Relaxed structures: In3Ga4Ge2

Films of In3Ga4Ge2 with (10-10) faces were cut to different thicknesses. Each has the bulk's composition, and bare surfaces. Indices refer to the conventional cell of the ordered crystal (P-62m). The in-plane lattice was held at the bulk's, and all atoms relaxed.

In3Ga4Ge2 (P-62m), relaxed in PBEsol (GPAW):
{"group": "P-62m", "cell": {"a": 7.248, "c": 4.108}, "sites": [["Ga", "1a", 0, 0, 0], ["Ga", "3g", 0, 0.7446, 0.5], ["Ge", "2d", "1/3", "2/3", 0.5], ["In", "3f", 0, 0.4067, 0]]}

The (10-10) surface of In3Ga4Ge2 (P-62m), 6.3 Å film, relaxed in r2SCAN (VASP):
9
Lattice="7.1574 0 0 0 4.3276 0 0 0 18.0922" pbc="T T F"
In 5.18 0 6.466
Ga 2.778 2.164 7.142
Ge 7.04 2.164 7.513
In 0.873 0 9.046
Ga 3.566 0 9.046
Ga 4.931 2.164 9.046
Ge 7.04 2.164 10.579
Ga 2.778 2.164 10.95
In 5.18 0 11.627

The (10-10) surface of In3Ga4Ge2 (P-62m), 6.3 Å film, relaxed in PBEsol (GPAW):
9
Lattice="7.2474 0 0 0 4.109 0 0 0 18.0922" pbc="T T F"
In 5.211 0 6.578
Ge 7.158 2.054 7.197
Ga 2.768 2.054 7.332
In 0.728 0 9.046
Ga 3.572 0 9.046
Ga 5.286 2.054 9.046
Ga 2.768 2.054 10.76
Ge 7.158 2.054 10.895
In 5.211 0 11.514

The (10-10) surface of In3Ga4Ge2 (P-62m), 12.5 Å film, relaxed in r2SCAN (VASP):
18
Lattice="7.1574 0 0 0 4.3276 0 0 0 24.3433" pbc="T T F"
In 5.257 0 6.516
Ge 7.149 2.164 7.215
Ga 2.709 2.164 7.526
In 0.753 0 8.942
Ga 3.636 0 9.052
Ga 5.405 2.164 9.174
Ga 2.508 2.164 10.595
Ge 7.037 2.164 11.23
In 4.912 0 11.621
In 1.333 0 12.722
Ge 3.458 2.164 13.114
Ga 6.086 2.164 13.749
Ga 1.827 2.164 15.17
Ga 0.057 0 15.291
In 4.332 0 15.401
Ga 6.288 2.164 16.818
Ge 3.57 2.164 17.129
In 1.678 0 17.828

The (10-10) surface of In3Ga4Ge2 (P-62m), 12.5 Å film, relaxed in PBEsol (GPAW):
18
Lattice="7.2474 0 0 0 4.109 0 0 0 24.3433" pbc="T T F"
In 5.255 0 6.569
Ge 7.236 2.054 7.102
Ga 2.732 2.054 7.324
In 0.695 0 8.976
Ga 3.606 0 9.034
Ga 5.476 2.054 9.128
Ga 2.607 2.054 10.561
Ge 7.203 2.054 11.192
In 5.051 0 11.557
In 1.427 0 12.787
Ge 3.58 2.054 13.151
Ga 6.231 2.054 13.783
Ga 1.852 2.054 15.215
Ga 7.229 0 15.309
In 4.318 0 15.367
Ga 6.356 2.054 17.019
Ge 3.612 2.054 17.241
In 1.631 0 17.774

The (10-10) surface of In3Ga4Ge2 (P-62m), 18.8 Å film, relaxed in r2SCAN (VASP):
27
Lattice="7.1574 0 0 0 4.3276 0 0 0 30.5944" pbc="T T F"
In 5.297 0 6.509
Ge 0.091 2.164 7.135
Ga 2.82 2.164 7.496
In 0.782 0 8.921
Ga 3.694 0 9.109
Ga 5.498 2.164 9.113
Ga 2.554 2.164 10.568
Ge 7.073 2.164 11.195
In 4.949 0 11.666
In 1.326 0 12.742
Ge 3.434 2.164 13.153
Ga 6.092 2.164 13.718
In 4.163 0 15.297
Ga 7.066 0 15.297
Ga 1.752 2.164 15.297
Ga 6.092 2.164 16.877
Ge 3.434 2.164 17.441
In 1.326 0 17.852
In 4.949 0 18.928
Ge 7.073 2.164 19.4
Ga 2.554 2.164 20.026
Ga 3.694 0 21.485
Ga 5.498 2.164 21.481
In 0.782 0 21.674
Ga 2.82 2.164 23.098
Ge 0.091 2.164 23.459
In 5.297 0 24.085

The (10-10) surface of In3Ga4Ge2 (P-62m), 18.8 Å film, relaxed in PBEsol (GPAW):
27
Lattice="7.2474 0 0 0 4.109 0 0 0 30.5944" pbc="T T F"
In 5.28 0 6.547
Ge 0.081 2.054 7.046
Ga 2.817 2.054 7.357
In 0.749 0 8.943
Ga 3.699 0 9.072
Ga 5.547 2.054 9.073
Ga 2.652 2.054 10.547
Ge 7.23 2.054 11.127
In 5.033 0 11.63
In 1.403 0 12.777
Ge 3.511 2.054 13.191
Ga 6.213 2.054 13.672
In 4.189 0 15.297
Ga 7.111 0 15.297
Ga 1.733 2.054 15.297
Ga 6.213 2.054 16.923
Ge 3.511 2.054 17.403
In 1.403 0 17.817
In 5.033 0 18.964
Ge 7.23 2.054 19.468
Ga 2.652 2.054 20.047
Ga 3.699 0 21.523
Ga 5.547 2.054 21.521
In 0.749 0 21.652
Ga 2.817 2.054 23.237
Ge 0.081 2.054 23.549
In 5.28 0 24.047
